Relaxed structures: Si2Se

In a sheet of Si2Se, one Se atom in 16 was replaced by S or Bi. All runs used one cell of 48 atoms, in which the atoms and the in-plane lattice relaxed.

A sheet of Si2Se, relaxed in SG4 (VASP):
48
Lattice="7.8199 7.1532 0 -7.8199 7.1532 0 0 0 20.0686" pbc="T T F"
Se -1.955 2.682 6.547
Se 1.955 2.682 6.547
Se -5.865 6.259 6.547
Se -1.955 6.259 6.547
Se 1.955 6.259 6.547
Se 5.865 6.259 6.547
Se -1.955 9.836 6.547
Se 1.955 9.836 6.547
Si -1.955 4.471 8.015
Si 1.955 4.471 8.015
Si -5.865 8.047 8.015
Si -1.955 8.047 8.015
Si 1.955 8.047 8.015
Si 5.865 8.047 8.015
Si -1.955 11.624 8.015
Si 1.955 11.624 8.015
Si 0 0.894 9.312
Si -3.91 4.471 9.312
Si 0 4.471 9.312
Si 3.91 4.471 9.312
Si -3.91 8.047 9.312
Si 0 8.047 9.312
Si 3.91 8.047 9.312
Si 0 11.624 9.312
Si 0 2.682 10.757
Si -3.91 6.259 10.757
Si 0 6.259 10.757
Si 3.91 6.259 10.757
Si -3.91 9.836 10.757
Si 0 9.836 10.757
Si 3.91 9.836 10.757
Si 0 13.412 10.757
Si -1.955 2.682 12.054
Si 1.955 2.682 12.054
Si -5.865 6.259 12.054
Si -1.955 6.259 12.054
Si 1.955 6.259 12.054
Si 5.865 6.259 12.054
Si -1.955 9.836 12.054
Si 1.955 9.836 12.054
Se -1.955 4.471 13.522
Se 1.955 4.471 13.522
Se -5.865 8.047 13.522
Se -1.955 8.047 13.522
Se 1.955 8.047 13.522
Se 5.865 8.047 13.522
Se -1.955 11.624 13.522
Se 1.955 11.624 13.522

A sheet of Si2Se, relaxed in r2SCAN+rVV10 (our DFT code):
48
Lattice="7.8164 7.1887 0 -7.8164 7.1887 0 0 0 20.0686" pbc="T T F"
Se -1.954 2.696 6.534
Se 1.954 2.696 6.534
Se -5.862 6.29 6.534
Se -1.954 6.29 6.534
Se 1.954 6.29 6.534
Se 5.862 6.29 6.534
Se -1.954 9.884 6.534
Se 1.954 9.884 6.534
Si -1.954 4.493 7.993
Si 1.954 4.493 7.993
Si -5.862 8.087 7.993
Si -1.954 8.087 7.993
Si 1.954 8.087 7.993
Si 5.862 8.087 7.993
Si -1.954 11.682 7.993
Si 1.954 11.682 7.993
Si 0 0.899 9.31
Si -3.908 4.493 9.31
Si 0 4.493 9.31
Si 3.908 4.493 9.31
Si -3.908 8.087 9.31
Si 0 8.087 9.31
Si 3.908 8.087 9.31
Si 0 11.682 9.31
Si 0 2.696 10.758
Si -3.908 6.29 10.758
Si 0 6.29 10.758
Si 3.908 6.29 10.758
Si -3.908 9.884 10.758
Si 0 9.884 10.758
Si 3.908 9.884 10.758
Si 0 13.479 10.758
Si -1.954 2.696 12.076
Si 1.954 2.696 12.076
Si -5.862 6.29 12.076
Si -1.954 6.29 12.076
Si 1.954 6.29 12.076
Si 5.862 6.29 12.076
Si -1.954 9.884 12.076
Si 1.954 9.884 12.076
Se -1.954 4.493 13.535
Se 1.954 4.493 13.535
Se -5.862 8.087 13.535
Se -1.954 8.087 13.535
Se 1.954 8.087 13.535
Se 5.862 8.087 13.535
Se -1.954 11.682 13.535
Se 1.954 11.682 13.535

S substituting for Se in a sheet of Si2Se, 1 in 16, relaxed in HSE06 (our DFT code):
48
Lattice="7.8424 7.1798 0 -7.8424 7.1798 0 0 0 20.0686" pbc="T T F"
Se -1.936 2.692 6.531
Se 1.961 6.236 6.54
Se -5.882 6.329 6.54
Se -1.961 6.282 6.534
Se 5.882 6.282 6.534
Se -1.985 9.872 6.531
Se 1.961 9.872 6.528
S 1.961 2.692 6.697
Si 1.961 4.433 8.005
Si -1.957 4.486 7.991
Si -5.882 8.131 8.005
Si -1.964 8.078 7.991
Si 1.961 8.06 7.98
Si 5.885 8.078 7.991
Si -1.964 11.666 7.991
Si 1.961 11.685 7.98
Si -0.003 0.905 9.313
Si -3.923 4.489 9.298
Si -0.003 4.48 9.313
Si 3.924 4.48 9.313
Si -3.919 8.085 9.313
Si 0.002 8.075 9.298
Si 3.92 8.075 9.298
Si 0.002 11.669 9.298
Si 0.003 9.872 10.748
Si 3.918 9.872 10.748
Si -0.007 2.692 10.771
Si -3.923 6.282 10.753
Si 0.002 6.283 10.753
Si 3.92 6.283 10.753
Si -3.914 9.872 10.771
Si 0.002 13.462 10.753
Si -1.969 2.692 12.074
Si 1.961 2.692 12.076
Si -5.882 6.281 12.069
Si -1.961 6.282 12.067
Si 1.961 6.284 12.069
Si 5.882 6.282 12.067
Si -1.952 9.872 12.074
Si 1.961 9.872 12.065
Se -1.969 4.49 13.528
Se 1.961 4.491 13.531
Se -5.882 8.074 13.531
Se -1.953 8.074 13.528
Se 1.961 8.08 13.525
Se 5.874 8.074 13.528
Se -1.953 11.67 13.528
Se 1.961 11.665 13.525

S substituting for Se in a sheet of Si2Se, 1 in 16, relaxed in PBEsol (our DFT code):
48
Lattice="7.8312 7.1631 0 -7.8312 7.1631 0 0 0 20.0686" pbc="T T F"
Se -1.937 2.686 6.53
Se 1.958 6.221 6.54
Se -5.873 6.314 6.54
Se -1.958 6.268 6.534
Se 5.873 6.268 6.534
Se -1.979 9.849 6.53
Se 1.958 9.849 6.528
S 1.958 2.686 6.692
Si 1.958 4.421 8.013
Si -1.955 4.475 8
Si 1.958 8.041 7.989
Si -5.873 8.114 8.013
Si -1.961 8.06 8
Si 5.876 8.06 8
Si -1.961 11.638 8
Si 1.958 11.658 7.989
Si -0.002 0.903 9.313
Si -3.918 4.479 9.299
Si -0.002 4.469 9.313
Si 3.918 4.469 9.313
Si -3.913 8.066 9.313
Si 0.002 8.056 9.299
Si 3.914 8.056 9.299
Si 0.002 11.642 9.299
Si 0.004 9.849 10.747
Si 3.912 9.849 10.747
Si -0.008 2.686 10.77
Si -3.918 6.267 10.752
Si 0.002 6.268 10.752
Si 3.914 6.268 10.752
Si -3.908 9.849 10.77
Si 0.002 13.43 10.752
Si -1.967 2.686 12.065
Si 1.958 2.686 12.067
Si -5.873 6.267 12.061
Si -1.958 6.268 12.057
Si 1.958 6.269 12.061
Si 5.873 6.268 12.057
Si -1.948 9.849 12.065
Si 1.958 9.849 12.057
Se -1.967 4.48 13.529
Se 1.958 4.48 13.532
Se -5.873 8.055 13.532
Se -1.949 8.055 13.529
Se 1.958 8.061 13.527
Se 5.864 8.055 13.529
Se -1.949 11.643 13.529
Se 1.958 11.638 13.527

S substituting for Se in a sheet of Si2Se, 1 in 16, relaxed in r2SCAN (our DFT code):
48
Lattice="7.8434 7.1914 0 -7.8434 7.1914 0 0 0 20.0686" pbc="T T F"
Se -1.935 2.697 6.527
Se 1.961 6.246 6.537
Se -5.883 6.339 6.537
Se -1.961 6.292 6.531
Se 5.883 6.292 6.531
Se -1.987 9.888 6.527
Se 1.961 9.888 6.524
S 1.961 2.697 6.696
Si 1.961 4.441 8.004
Si -1.957 4.494 7.988
Si -5.883 8.144 8.004
Si -1.964 8.091 7.988
Si 1.961 8.073 7.978
Si 5.886 8.091 7.988
Si -1.964 11.685 7.988
Si 1.961 11.703 7.978
Si -0.003 0.906 9.314
Si -3.923 4.496 9.298
Si -0.003 4.487 9.314
Si 3.925 4.487 9.314
Si -3.919 8.097 9.314
Si 0.002 8.089 9.298
Si 3.92 8.089 9.298
Si 0.002 11.688 9.298
Si 0.003 9.888 10.747
Si 3.918 9.888 10.747
Si -0.007 2.697 10.77
Si -3.923 6.292 10.752
Si 0.001 6.293 10.752
Si 3.92 6.293 10.752
Si -3.914 9.888 10.77
Si 0.001 13.483 10.752
Si -1.969 2.697 12.076
Si 1.961 2.697 12.077
Si -5.883 6.291 12.071
Si -1.961 6.292 12.069
Si 1.961 6.294 12.071
Si 5.883 6.292 12.069
Si -1.953 9.888 12.076
Si 1.961 9.888 12.067
Se -1.968 4.497 13.532
Se 1.961 4.498 13.534
Se -5.883 8.087 13.534
Se -1.954 8.088 13.532
Se 1.961 8.093 13.529
Se 5.875 8.088 13.532
Se -1.954 11.689 13.532
Se 1.961 11.684 13.529

S substituting for Se in a sheet of Si2Se, 1 in 16, relaxed in SG4 (VASP):
48
Lattice="7.8178 7.1356 0 -7.8178 7.1356 0 0 0 20.0686" pbc="T T F"
Se -1.934 2.676 6.536
Se -1.954 6.244 6.541
Se 1.954 6.197 6.547
Se 5.863 6.244 6.541
Se -5.863 6.291 6.547
Se -1.975 9.811 6.536
Se 1.954 9.811 6.535
S 1.954 2.676 6.7
Si 1.954 4.401 8.022
Si -1.952 4.458 8.01
Si -1.957 8.029 8.01
Si 1.954 8.009 7.998
Si 5.866 8.029 8.01
Si -5.863 8.086 8.022
Si -1.957 11.594 8.01
Si 1.954 11.613 7.998
Si -0.002 0.9 9.314
Si -3.911 4.462 9.3
Si -0.002 4.451 9.314
Si 3.911 4.451 9.314
Si -3.907 8.036 9.314
Si 0.002 8.025 9.3
Si 3.907 8.025 9.3
Si 0.002 11.597 9.3
Si 0.004 9.811 10.746
Si 3.905 9.811 10.746
Si -0.008 2.676 10.77
Si -3.911 6.243 10.751
Si 0.002 6.244 10.751
Si 3.906 6.244 10.751
Si -3.901 9.811 10.77
Si 0.002 13.379 10.751
Si -1.954 6.244 12.047
Si 5.863 6.244 12.047
Si 1.954 9.811 12.048
Si -1.965 2.676 12.056
Si 1.954 2.676 12.057
Si -5.863 6.243 12.052
Si 1.954 6.245 12.052
Si -1.944 9.811 12.056
Se -1.964 4.463 13.522
Se 1.954 4.463 13.526
Se -5.863 8.024 13.526
Se -1.945 8.024 13.522
Se 1.954 8.03 13.521
Se 5.854 8.024 13.522
Se -1.945 11.599 13.522
Se 1.954 11.593 13.521

S substituting for Se in a sheet of Si2Se, 1 in 16, relaxed in r2SCAN+rVV10 (our DFT code):
48
Lattice="7.8133 7.1717 0 -7.8133 7.1717 0 0 0 20.0686" pbc="T T F"
Se -1.926 2.689 6.524
Se 1.953 6.229 6.533
Se -5.86 6.322 6.533
Se -1.953 6.275 6.527
Se 5.86 6.275 6.527
Se -1.981 9.861 6.524
Se 1.953 9.861 6.521
S 1.953 2.689 6.69
Si 1.953 4.429 8.002
Si -1.95 4.481 7.987
Si -5.86 8.122 8.002
Si -1.957 8.069 7.987
Si 1.953 8.051 7.976
Si 5.864 8.069 7.987
Si -1.957 11.653 7.987
Si 1.953 11.671 7.976
Si -0.003 0.904 9.313
Si -3.908 4.484 9.298
Si -0.003 4.475 9.313
Si 3.909 4.475 9.313
Si -3.904 8.075 9.313
Si 0.002 8.067 9.298
Si 3.905 8.067 9.298
Si 0.002 11.656 9.298
Si 0.003 9.861 10.748
Si 3.903 9.861 10.748
Si -0.007 2.689 10.77
Si -3.908 6.274 10.753
Si 0.002 6.276 10.753
Si 3.905 6.276 10.753
Si -3.9 9.861 10.77
Si 0.002 13.446 10.753
Si -1.962 2.689 12.078
Si 1.953 2.689 12.08
Si -5.86 6.273 12.073
Si -1.953 6.275 12.071
Si 1.953 6.277 12.073
Si 5.86 6.275 12.071
Si -1.945 9.861 12.078
Si 1.953 9.861 12.069
Se -1.961 4.485 13.535
Se 1.953 4.486 13.537
Se -5.86 8.065 13.537
Se -1.946 8.066 13.535
Se 1.953 8.071 13.533
Se 5.853 8.066 13.535
Se -1.946 11.657 13.535
Se 1.953 11.651 13.533

Bi substituting for Se in a sheet of Si2Se, 1 in 16, spin-polarized, relaxed in HSE06 (our DFT code):
48
Lattice="7.8231 7.2475 0 -7.8231 7.2475 0 0 0 20.0686" pbc="T T F"
Bi 1.956 2.718 6.093
Se -1.852 2.718 6.574
Se -5.867 6.232 6.55
Se -1.956 6.342 6.561
Se 5.867 6.342 6.561
Se 1.956 6.451 6.55
Se -2.06 9.965 6.574
Se 1.956 9.965 6.567
Si 1.956 4.613 7.946
Si -5.867 8.07 7.946
Si -1.942 4.541 8.024
Si -1.97 8.142 8.024
Si 5.882 8.142 8.024
Si 1.956 8.192 8.027
Si 1.956 11.738 8.027
Si -1.97 11.788 8.024
Si 0.027 0.882 9.313
Si -3.907 4.516 9.335
Si 0.027 4.554 9.313
Si 3.884 4.554 9.313
Si -3.939 8.129 9.313
Si -0.005 8.167 9.335
Si 3.916 8.167 9.335
Si -0.005 11.764 9.335
Si 0.015 2.718 10.727
Si -3.927 9.965 10.727
Si -3.908 6.334 10.77
Si -0.004 6.349 10.77
Si 3.915 6.349 10.77
Si -0.01 9.965 10.785
Si 3.921 9.965 10.785
Si -0.004 13.582 10.77
Si -1.933 2.718 12.074
Si 1.956 2.718 12.061
Si -5.867 6.333 12.082
Si -1.956 6.342 12.089
Si 5.867 6.342 12.089
Si 1.956 6.351 12.082
Si -1.978 9.965 12.074
Si 1.956 9.965 12.096
Se -1.935 4.524 13.53
Se 1.956 4.526 13.514
Se -5.867 8.157 13.514
Se -1.976 8.159 13.53
Se 1.956 8.152 13.542
Se 5.888 8.159 13.53
Se -1.976 11.771 13.53
Se 1.956 11.778 13.542

Bi substituting for Se in a sheet of Si2Se, 1 in 16, spin-polarized, relaxed in PBEsol (our DFT code):
48
Lattice="7.8045 7.2304 0 -7.8045 7.2304 0 0 0 20.0686" pbc="T T F"
Bi 1.951 2.711 6.163
Se -5.853 6.217 6.543
Se -1.951 6.327 6.548
Se 5.853 6.327 6.548
Se 1.951 6.436 6.543
Se -1.682 2.711 6.578
Se -2.221 9.942 6.578
Se 1.951 9.942 6.551
Si -1.917 4.54 8.029
Si 1.951 4.625 7.976
Si -5.853 8.028 7.976
Si -1.985 8.113 8.029
Si 5.888 8.113 8.029
Si 1.951 8.176 8.029
Si 1.951 11.707 8.029
Si -1.985 11.77 8.029
Si 0.027 0.866 9.33
Si -3.89 4.494 9.321
Si 0.027 4.556 9.33
Si 3.875 4.556 9.33
Si -3.93 8.097 9.33
Si -0.012 8.159 9.321
Si 3.914 8.159 9.321
Si -0.012 11.724 9.321
Si 0.013 2.711 10.722
Si -3.916 9.942 10.722
Si -3.893 6.3 10.771
Si -0.009 6.353 10.771
Si 3.912 6.353 10.771
Si -0.013 9.942 10.784
Si 3.915 9.942 10.784
Si -0.009 13.53 10.771
Si 1.951 2.711 12.043
Si -1.926 2.711 12.066
Si -5.853 6.3 12.065
Si -1.951 6.327 12.084
Si 5.853 6.327 12.084
Si 1.951 6.354 12.065
Si -1.976 9.942 12.066
Si 1.951 9.942 12.084
Se -1.919 4.511 13.532
Se 1.951 4.523 13.498
Se -5.853 8.13 13.498
Se -1.983 8.142 13.532
Se 1.951 8.14 13.545
Se 5.885 8.142 13.532
Se -1.983 11.741 13.532
Se 1.951 11.743 13.545

Bi substituting for Se in a sheet of Si2Se, 1 in 16, spin-polarized, relaxed in r2SCAN (our DFT code):
48
Lattice="7.8233 7.2589 0 -7.8233 7.2589 0 0 0 20.0686" pbc="T T F"
Bi 1.956 2.722 6.082
Se -5.867 6.241 6.547
Se 1.956 6.462 6.547
Se -1.861 2.722 6.57
Se -1.956 6.352 6.558
Se 5.867 6.352 6.558
Se -2.051 9.981 6.57
Se 1.956 9.981 6.565
Si 1.956 4.619 7.941
Si -5.867 8.084 7.941
Si -1.943 4.548 8.022
Si -1.969 8.155 8.022
Si 1.956 8.205 8.025
Si 5.881 8.155 8.022
Si -1.969 11.807 8.022
Si 1.956 11.757 8.025
Si 0.027 0.884 9.313
Si -3.907 4.524 9.338
Si 0.027 4.56 9.313
Si 3.884 4.56 9.313
Si -3.939 8.143 9.313
Si -0.005 8.179 9.338
Si 3.916 8.179 9.338
Si -0.005 11.783 9.338
Si 0.015 2.722 10.726
Si -3.926 9.981 10.726
Si -3.908 6.345 10.769
Si -0.004 6.358 10.769
Si 3.915 6.358 10.769
Si -0.01 9.981 10.786
Si 3.921 9.981 10.786
Si -0.004 13.604 10.769
Si -1.934 2.722 12.077
Si 1.956 2.722 12.063
Si -5.867 6.343 12.084
Si -1.956 6.352 12.091
Si 1.956 6.36 12.084
Si 5.867 6.352 12.091
Si -1.978 9.981 12.077
Si 1.956 9.981 12.099
Se -1.936 4.531 13.534
Se 1.956 4.532 13.518
Se -5.867 8.171 13.518
Se -1.976 8.172 13.534
Se 1.956 8.165 13.546
Se 5.887 8.172 13.534
Se -1.976 11.79 13.534
Se 1.956 11.797 13.546

Bi substituting for Se in a sheet of Si2Se, 1 in 16, spin-polarized, relaxed in r2SCAN+rVV10 (our DFT code):
48
Lattice="7.7933 7.2388 0 -7.7933 7.2388 0 0 0 20.0686" pbc="T T F"
Bi 1.948 2.715 6.082
Se -5.845 6.224 6.543
Se 1.948 6.444 6.543
Se -1.851 2.715 6.567
Se -1.948 6.334 6.553
Se 5.845 6.334 6.553
Se -2.045 9.953 6.567
Se 1.948 9.953 6.561
Si 1.948 4.605 7.94
Si -5.845 8.063 7.94
Si -1.935 4.536 8.02
Si -1.961 8.132 8.02
Si 5.858 8.132 8.02
Si 1.948 8.182 8.024
Si 1.948 11.725 8.024
Si -1.961 11.775 8.02
Si 0.027 0.881 9.312
Si -3.892 4.511 9.337
Si 0.027 4.548 9.312
Si 3.869 4.548 9.312
Si -3.924 8.12 9.312
Si -0.005 8.157 9.337
Si 3.901 8.157 9.337
Si -0.005 11.75 9.337
Si 0.014 2.715 10.726
Si -3.911 9.953 10.726
Si -3.893 6.328 10.77
Si -0.004 6.34 10.77
Si 3.9 6.34 10.77
Si -0.01 9.953 10.786
Si 3.906 9.953 10.786
Si -0.004 13.567 10.77
Si -1.926 2.715 12.079
Si 1.948 2.715 12.063
Si -5.845 6.325 12.085
Si -1.948 6.334 12.093
Si 1.948 6.343 12.085
Si 5.845 6.334 12.093
Si -1.971 9.953 12.079
Si 1.948 9.953 12.101
Se -1.928 4.518 13.538
Se 1.948 4.519 13.521
Se -5.845 8.148 13.521
Se -1.968 8.15 13.538
Se 5.865 8.15 13.538
Se -1.968 11.757 13.538
Se 1.948 8.142 13.55
Se 1.948 11.765 13.55
